Relaxed structures: Hf3MoC4

One point defect at a time was put into Hf3MoC4: C vacancy (next to 6 Hf); C vacancy (next to 3 Hf and 3 Mo); Mo-on-Hf antisite (site 1 of 2). The perfect cell has 32 atoms. Its lattice was held, and the atoms relaxed.

A neutral C vacancy (next to 6 Hf) in Hf3MoC4 (R-3m), 32-atom cell, relaxed in PBEsol (VASP):
{"group": "R3m", "cell": {"a": 6.408, "c": 31.365}, "sites": [["C", "3a", 0, 0, 0.3716], ["C", "3a", 0, 0, 0.626], ["C", "3a", 0, 0, 0.8751], ["C", "9b", 0.0009, 0.5004, 0.1239], ["C", "9b", 0.002, 0.501, 0.3727], ["C", "9b", 0.0021, 0.501, 0.6289], ["C", "9b", 0.0027, 0.5014, 0.876], ["Hf", "3a", 0, 0, 0.2536], ["Hf", "3a", 0, 0, 0.4989], ["Hf", "3a", 0, 0, 0.7498], ["Hf", "9b", 0.0018, 0.5009, 0.2522], ["Hf", "9b", 0.006, 0.503, 0.5015], ["Hf", "9b", 0.1707, 0.3414, 0.0787], ["Mo", "3a", 0, 0, 0.9988], ["Mo", "9b", 0.1798, 0.3596, 0.3336]]}

A neutral C vacancy (next to 3 Hf and 3 Mo) in Hf3MoC4 (R-3m), 32-atom cell, relaxed in PBEsol (VASP):
{"group": "R3m", "cell": {"a": 6.408, "c": 31.365}, "sites": [["C", "3a", 0, 0, 0.1272], ["C", "3a", 0, 0, 0.3761], ["C", "3a", 0, 0, 0.622], ["C", "9b", 0.0009, 0.5005, 0.376], ["C", "9b", 0.001, 0.5005, 0.8724], ["C", "9b", 0.0021, 0.501, 0.6235], ["C", "9b", 0.1681, 0.3363, 0.4626], ["Hf", "3a", 0, 0, 0.2479], ["Hf", "3a", 0, 0, 0.7535], ["Hf", "3a", 0, 0, 0.9993], ["Hf", "9b", 0.001, 0.5005, 0.0007], ["Hf", "9b", 0.0069, 0.5034, 0.2486], ["Hf", "9b", 0.1671, 0.3343, 0.0851], ["Mo", "3a", 0, 0, 0.5002], ["Mo", "9b", 0.1781, 0.3563, 0.8317]]}

A neutral Mo-on-Hf antisite (site 1 of 2) in Hf3MoC4 (R-3m), 32-atom cell, relaxed in PBEsol (VASP):
{"group": "R3m", "cell": {"a": 6.408, "c": 31.365}, "sites": [["C", "3a", 0, 0, 0.1244], ["C", "3a", 0, 0, 0.3745], ["C", "3a", 0, 0, 0.6294], ["C", "3a", 0, 0, 0.8763], ["C", "9b", 0.0072, 0.5036, 0.8773], ["C", "9b", 0.167, 0.3341, 0.4574], ["C", "9b", 0.169, 0.3379, 0.7041], ["C", "9b", 0.1698, 0.3396, 0.96], ["Hf", "3a", 0, 0, 0.5015], ["Hf", "3a", 0, 0, 0.7456], ["Hf", "9b", 0.0014, 0.5007, 0.5001], ["Hf", "9b", 0.167, 0.3339, 0.5868], ["Hf", "9b", 0.1674, 0.3349, 0.0817], ["Mo", "3a", 0, 0, 0.0022], ["Mo", "3a", 0, 0, 0.2496], ["Mo", "9b", 0.0331, 0.5165, 0.9981]]}
